Relaxed structures: Ag3InGa2Se6

In Ag3InGa2Se6, every In atom was replaced by Tl or Bi. Each began in the structure of Ag3InGa2Se6, and the atoms and the lattice relaxed within its symmetry.

Ag3InGa2Se6 (C2/m), relaxed in BEEF-vdW (VASP):
{"group": "C2/m", "cell": {"a": 6.749, "b": 11.871, "c": 7.171, "beta": 109.96}, "sites": [["Ag", "2b", 0, 0.5, 0], ["Ag", "4g", 0, 0.1624, 0], ["Ga", "4h", 0, 0.3312, 0.5], ["In", "2c", 0, 0, 0.5], ["Se", "4i", 0.2478, 0.5, 0.7304], ["Se", "8j", 0.2287, 0.3272, 0.2739]]}

Ag3TlGa2Se6 (C2/m), relaxed in PBEsol (VASP):
{"group": "C2/m", "cell": {"a": 6.739, "b": 11.667, "c": 6.74, "beta": 110.34}, "sites": [["Ag", "2b", 0, 0.5, 0], ["Ag", "4g", 0, 0.1545, 0], ["Ga", "4h", 0, 0.3267, 0.5], ["Se", "4i", 0.2171, 0.5, 0.7474], ["Se", "8j", 0.2301, 0.3173, 0.2559], ["Tl", "2c", 0, 0, 0.5]]}

Ag3TlGa2Se6 (C2/m), relaxed in BEEF-vdW (VASP):
{"group": "C2/m", "cell": {"a": 6.938, "b": 12.119, "c": 7.024, "beta": 110.92}, "sites": [["Ag", "2b", 0, 0.5, 0], ["Ag", "4g", 0, 0.1524, 0], ["Ga", "4h", 0, 0.3219, 0.5], ["Se", "4i", 0.2141, 0.5, 0.7467], ["Se", "8j", 0.2222, 0.3141, 0.2628], ["Tl", "2c", 0, 0, 0.5]]}

Ag3Ga2BiSe6 (C2/m), unstable to distortion according to a learned potential, relaxed in PBEsol (VASP):
{"group": "C2/m", "cell": {"a": 6.729, "b": 11.622, "c": 6.828, "beta": 109.33}, "sites": [["Ag", "2b", 0, 0.5, 0], ["Ag", "4g", 0, 0.1522, 0], ["Bi", "2c", 0, 0, 0.5], ["Ga", "4h", 0, 0.3286, 0.5], ["Se", "4i", 0.2168, 0.5, 0.7384], ["Se", "8j", 0.2364, 0.3189, 0.2569]]}

Ag3Ga2BiSe6 (C2/m), unstable to distortion according to a learned potential, relaxed in BEEF-vdW (VASP):
{"group": "C2/m", "cell": {"a": 6.885, "b": 11.94, "c": 7.123, "beta": 108.9}, "sites": [["Ag", "2b", 0, 0.5, 0], ["Ag", "4g", 0, 0.1531, 0], ["Bi", "2c", 0, 0, 0.5], ["Ga", "4h", 0, 0.3285, 0.5], ["Se", "4i", 0.2145, 0.5, 0.7316], ["Se", "8j", 0.2399, 0.3188, 0.2671]]}

Ag3Ga2BiSe6 (C2/m), held on the lattice of Ag3InGa2Se6, relaxed in r2SCAN (VASP):
{"group": "C2/m", "cell": {"a": 6.651, "b": 11.55, "c": 6.959, "beta": 108.89}, "sites": [["Ag", "2b", 0, 0.5, 0], ["Ag", "4g", 0, 0.1506, 0], ["Bi", "2c", 0, 0, 0.5], ["Ga", "4h", 0, 0.3287, 0.5], ["Se", "4i", 0.2132, 0.5, 0.7321], ["Se", "8j", 0.238, 0.3181, 0.2636]]}

Ag3Ga2BiSe6 (C2/m), held on the lattice of Ag3InGa2Se6, relaxed in PBEsol (VASP):
{"group": "C2/m", "cell": {"a": 6.644, "b": 11.487, "c": 6.77, "beta": 109.24}, "sites": [["Ag", "2b", 0, 0.5, 0], ["Ag", "4g", 0, 0.1502, 0], ["Bi", "2c", 0, 0, 0.5], ["Ga", "4h", 0, 0.3282, 0.5], ["Se", "4i", 0.2153, 0.5, 0.7373], ["Se", "8j", 0.2361, 0.3188, 0.2549]]}

Ag3Ga2BiSe6 (C2/m), held on the lattice of Ag3InGa2Se6, relaxed in BEEF-vdW (VASP):
{"group": "C2/m", "cell": {"a": 6.751, "b": 11.867, "c": 7.171, "beta": 109.96}, "sites": [["Ag", "2b", 0, 0.5, 0], ["Ag", "4g", 0, 0.1525, 0], ["Bi", "2c", 0, 0, 0.5], ["Ga", "4h", 0, 0.328, 0.5], ["Se", "4i", 0.2184, 0.5, 0.7323], ["Se", "8j", 0.2336, 0.3189, 0.2669]]}
